Relaxed structures: CoAg

Films of CoAg with (11-20) faces were cut to different thicknesses. Each has the bulk's composition, and bare surfaces. The in-plane lattice was held at the bulk's, and all atoms relaxed.

The (11-20) surface of CoAg (P3m1), 4.0 Å film, spin-polarized, relaxed in r2SCAN:
12
Lattice="8.8982 0 0 0 4.6958 0 0 0 15.6873" pbc="T T F"
Ag 0.137 2.361 6.383
Ag 6.475 3.897 6.383
Co 2.37 0.923 6.738
Co 4.32 2.232 6.751
Ag 6.673 1.553 7.844
Co 2.446 3.156 7.844
Ag 0.063 4.673 7.844
Co 4.255 4.662 7.844
Co 2.37 0.923 8.95
Co 4.32 2.232 8.936
Ag 0.137 2.361 9.304
Ag 6.475 3.897 9.304

The (11-20) surface of CoAg (P3m1), 4.0 Å film, spin-polarized, relaxed in PBEsol:
12
Lattice="8.7605 0 0 0 4.654 0 0 0 15.6873" pbc="T T F"
Ag 0.147 2.343 6.405
Ag 6.39 3.868 6.407
Co 2.353 0.861 6.754
Co 4.225 2.236 6.755
Ag 6.549 1.546 7.844
Co 2.359 3.131 7.844
Ag 0.054 4.638 7.844
Co 4.229 4.649 7.844
Co 2.353 0.861 8.933
Co 4.225 2.236 8.932
Ag 0.147 2.343 9.282
Ag 6.39 3.868 9.28

The (11-20) surface of CoAg (P3m1), 5.4 Å film, spin-polarized, relaxed in r2SCAN:
16
Lattice="8.8982 0 0 0 4.6958 0 0 0 17.0309" pbc="T T F"
Ag 0.156 2.32 6.35
Ag 6.48 3.876 6.347
Co 2.408 0.913 6.898
Co 4.269 2.344 6.924
Ag 6.632 1.532 7.733
Ag 0.066 4.642 7.715
Co 2.367 3.19 7.827
Co 4.316 4.663 7.813
Co 2.367 0.842 9.204
Co 4.316 2.315 9.218
Ag 0.066 2.295 9.316
Ag 6.632 3.88 9.298
Co 2.408 3.261 10.133
Co 4.269 4.692 10.107
Ag 6.48 1.528 10.684
Ag 0.156 4.668 10.681

The (11-20) surface of CoAg (P3m1), 5.4 Å film, spin-polarized, relaxed in PBEsol:
16
Lattice="8.7605 0 0 0 4.654 0 0 0 17.0309" pbc="T T F"
Ag 0.147 2.312 6.378
Ag 6.382 3.821 6.37
Co 2.37 0.937 6.946
Co 4.215 2.285 6.938
Ag 6.528 1.496 7.748
Ag 0.069 4.612 7.735
Co 2.322 3.207 7.823
Co 4.248 4.6 7.818
Co 2.322 0.88 9.208
Co 4.248 2.273 9.213
Ag 0.069 2.285 9.296
Ag 6.528 3.823 9.283
Co 2.37 3.264 10.085
Co 4.215 4.612 10.093
Ag 6.382 1.494 10.661
Ag 0.147 4.639 10.653

The (11-20) surface of CoAg (P3m1), 6.7 Å film, spin-polarized, relaxed in r2SCAN:
20
Lattice="8.8982 0 0 0 4.6958 0 0 0 18.3745" pbc="T T F"
Ag 0.177 2.325 6.285
Ag 6.455 3.911 6.278
Co 2.412 0.95 6.898
Co 4.307 2.397 6.92
Ag 6.642 1.547 7.693
Ag 0.053 4.633 7.678
Co 4.274 4.663 7.924
Co 2.392 3.223 7.952
Co 2.359 0.684 9.187
Co 4.258 2.208 9.187
Ag 0.134 2.276 9.187
Ag 6.562 3.884 9.187
Co 2.392 3.223 10.423
Co 4.274 4.663 10.451
Ag 6.642 1.547 10.681
Ag 0.053 4.633 10.697
Co 2.412 0.95 11.477
Co 4.307 2.397 11.454
Ag 0.177 2.325 12.089
Ag 6.455 3.911 12.097

The (11-20) surface of CoAg (P3m1), 6.7 Å film, spin-polarized, relaxed in PBEsol:
20
Lattice="8.7605 0 0 0 4.654 0 0 0 18.3745" pbc="T T F"
Ag 0.181 2.319 6.328
Ag 6.339 3.86 6.33
Co 2.374 0.919 6.928
Co 4.199 2.304 6.912
Ag 6.531 1.534 7.714
Ag 0.058 4.605 7.699
Co 4.227 4.629 7.94
Co 2.354 3.181 7.951
Co 2.337 0.747 9.187
Ag 0.13 2.269 9.187
Co 4.227 2.269 9.187
Ag 6.483 3.859 9.187
Co 2.354 3.181 10.424
Co 4.227 4.629 10.435
Ag 6.531 1.534 10.66
Ag 0.058 4.605 10.675
Co 2.374 0.919 11.446
Co 4.199 2.304 11.463
Ag 0.181 2.319 12.047
Ag 6.339 3.86 12.044

The (11-20) surface of CoAg (P3m1), 8.1 Å film, spin-polarized, relaxed in r2SCAN:
24
Lattice="8.8982 0 0 0 4.6958 0 0 0 19.7182" pbc="T T F"
Ag 0.184 2.307 6.247
Ag 6.471 3.866 6.23
Co 2.412 1.027 7.034
Co 4.328 2.463 7.023
Ag 6.648 1.497 7.623
Ag 0.062 4.612 7.614
Co 4.297 0.035 7.938
Co 2.398 3.296 8.012
Ag 0.089 2.249 9.138
Ag 6.556 3.833 9.133
Co 2.35 0.765 9.321
Co 4.246 2.226 9.31
Co 2.35 3.113 10.397
Co 4.246 4.574 10.408
Ag 6.556 1.485 10.585
Ag 0.089 4.597 10.58
Co 2.398 0.948 11.706
Co 4.297 2.383 11.78
Ag 0.062 2.264 12.105
Ag 6.648 3.845 12.095
Co 4.328 0.115 12.695
Co 2.412 3.374 12.684
Ag 6.471 1.518 13.488
Ag 0.184 4.655 13.471

The (11-20) surface of CoAg (P3m1), 8.1 Å film, spin-polarized, relaxed in PBEsol:
24
Lattice="8.7605 0 0 0 4.654 0 0 0 19.7182" pbc="T T F"
Ag 0.168 2.289 6.287
Ag 6.323 3.846 6.303
Co 2.345 0.978 7.042
Co 4.21 2.345 6.999
Ag 0.05 4.57 7.648
Ag 6.541 1.514 7.668
Co 4.233 0.026 7.948
Co 2.352 3.213 7.986
Ag 0.127 2.231 9.147
Ag 6.479 3.836 9.149
Co 2.371 0.782 9.296
Co 4.223 2.294 9.283
Co 2.371 3.109 10.422
Co 4.223 4.621 10.435
Ag 6.479 1.509 10.569
Ag 0.127 4.558 10.571
Co 2.352 0.886 11.732
Co 4.233 2.353 11.77
Ag 0.05 2.243 12.071
Ag 6.541 3.841 12.05
Co 4.21 0.018 12.719
Co 2.345 3.305 12.676
Ag 6.323 1.519 13.415
Ag 0.168 4.616 13.431
